Relaxed structures: PbCdSSe

In PbCdSSe, every Cd atom was replaced by Mg, Zn, Sn or Hg. Each began in the structure of PbCdSSe, and the atoms and the lattice relaxed within its symmetry.

PbCdSSe (P4/mmm), unstable to distortion according to a learned potential, relaxed in r2SCAN (VASP):
{"group": "P4/mmm", "cell": {"a": 4.103, "c": 5.92}, "sites": [["Cd", "1a", 0, 0, 0], ["Pb", "1d", 0.5, 0.5, 0.5], ["S", "1b", 0, 0, 0.5], ["Se", "1c", 0.5, 0.5, 0]]}

PbMgSSe (P4/mmm), unstable to distortion according to a learned potential, relaxed in r2SCAN (VASP):
{"group": "P4/mmm", "cell": {"a": 4.059, "c": 5.865}, "sites": [["Mg", "1a", 0, 0, 0], ["Pb", "1d", 0.5, 0.5, 0.5], ["S", "1b", 0, 0, 0.5], ["Se", "1c", 0.5, 0.5, 0]]}

PbZnSSe (P4/mmm), unstable to distortion according to a learned potential, relaxed in r2SCAN (VASP):
{"group": "P4/mmm", "cell": {"a": 3.988, "c": 5.81}, "sites": [["Pb", "1d", 0.5, 0.5, 0.5], ["S", "1b", 0, 0, 0.5], ["Se", "1c", 0.5, 0.5, 0], ["Zn", "1a", 0, 0, 0]]}

PbHgSSe (P4/mmm), unstable to distortion according to a learned potential, relaxed in r2SCAN (VASP):
{"group": "P4/mmm", "cell": {"a": 4.106, "c": 5.973}, "sites": [["Hg", "1a", 0, 0, 0], ["Pb", "1d", 0.5, 0.5, 0.5], ["S", "1b", 0, 0, 0.5], ["Se", "1c", 0.5, 0.5, 0]]}

PbMgSSe (P4/mmm), held on the lattice of PbCdSSe, relaxed in r2SCAN (VASP):
{"group": "P4/mmm", "cell": {"a": 4.103, "c": 5.92}, "sites": [["Mg", "1a", 0, 0, 0], ["Pb", "1d", 0.5, 0.5, 0.5], ["S", "1b", 0, 0, 0.5], ["Se", "1c", 0.5, 0.5, 0]]}

PbMgSSe (P4/mmm), held on the lattice of PbCdSSe, relaxed in PBEsol (GPAW):
{"group": "P4/mmm", "cell": {"a": 4.052, "c": 5.83}, "sites": [["Mg", "1a", 0, 0, 0], ["Pb", "1d", 0.5, 0.5, 0.5], ["S", "1b", 0, 0, 0.5], ["Se", "1c", 0.5, 0.5, 0]]}
